Crystal record: Sr2InGa3S8 (P222)

This crystal was built from SrAl2S4 (I422) by replacing Al by In, then replacing 75% of the In by Ga in an ordered pattern.

Method
The geometry is from HSE06 (VASP, 450 eV cutoff) under symmetry constraints. Values from r2SCAN (VASP) and the machine-learned potential PET-MAD-S 1.6 follow a separate relaxation.

Computing times, on virtual CPUs of a shared Intel Xeon server
Method | k-points | One run
HSE06 (VASP) | 2×2×2 | 7.4 min on 16 CPUs
r2SCAN (VASP) | 4×4×4 | 4.6 min on 4 CPUs
DD-r2SCANH (VASP) | 3×2×2 | 3.3 min on 16 CPUs
PET-MAD-S 1.6 | n/a | under 1 s on 1 CPU
One run is the wall time to compute the 14-atom cell from scratch, at fixed geometry with those k-points, plus any analysis of its bands, orbitals and charges, which differs between methods. One run of DD-r2SCANH (VASP) leaves out the run for its permittivity. Semilocal runs correct the energies, forces and stresses of HSE06 (VASP) for a coarse k-mesh, and a single run's time leaves them out.

The formation energy's elemental references include the S8 molecule. Optical values are for the mean permittivity over polarisations, from direct transitions, broadened by 0.1 eV or more, and lack excitons, local fields and phonons. They have a k-mesh of their own (6×6×6), which can leave them a few per cent off. For HSE06 they come from its own bands, often on a coarser mesh. The onset of absorption is not the band gap. In tests on known crystals, it was typically 23% too low in PBEsol and 8% too low in r2SCAN, but 9% too high with the hybrid HSE06. In tests on transparent crystals, the index at 589 nm was typically 11% too high in PBEsol and 6% too high in r2SCAN, and 3 or 4% off with the hybrid HSE06. The HSE06 k-mesh is coarse, which can put its gap about 0.1 eV off.

Structure
The crystal is orthorhombic (P222). Its primitive cell in extended XYZ format, in Å:
14
Lattice="0 0 -6.1066 0 7.457 0 7.5032 0 0" pbc="T T T"
Ga 0 3.729 0
Ga 3.752 0 -3.053
Ga 0 3.729 -3.053
In 3.752 0 0
S 1.213 4.941 -4.588
S 5.049 1.263 -1.647
S 2.454 1.263 -4.459
S 6.291 4.941 -1.518
S 6.291 2.516 -4.588
S 2.454 6.194 -1.647
S 5.049 6.194 -4.459
S 1.213 2.516 -1.518
Sr 0 0 0
Sr 3.752 3.729 -3.053

Properties
Band gap (eV): HSE06 gives 3.81, r2SCAN gives 3.13
Formation energy (eV/atom): HSE06 gives −1.225, r2SCAN gives −1.315, PET-MAD-S 1.6 gives −1.340
Volume per atom (Å³): HSE06 gives 24.41, r2SCAN gives 24.41, PET-MAD-S 1.6 gives 24.36
Onset of strong absorption (10 per μm), in eV: HSE06 gives 4.52, r2SCAN gives 3.85
Reflectance at 589 nm (%): HSE06 gives 15.2, r2SCAN gives 17.4

In HSE06 the gap is indirect.

Stability
At 0 K, PET-MAD-S 1.6 finds no imaginary vibration in a supercell of 28 atoms. Its HSE06 energy of mixing from SrIn2S4 and SrGa2S4 in the I422 structure is +8 meV/atom.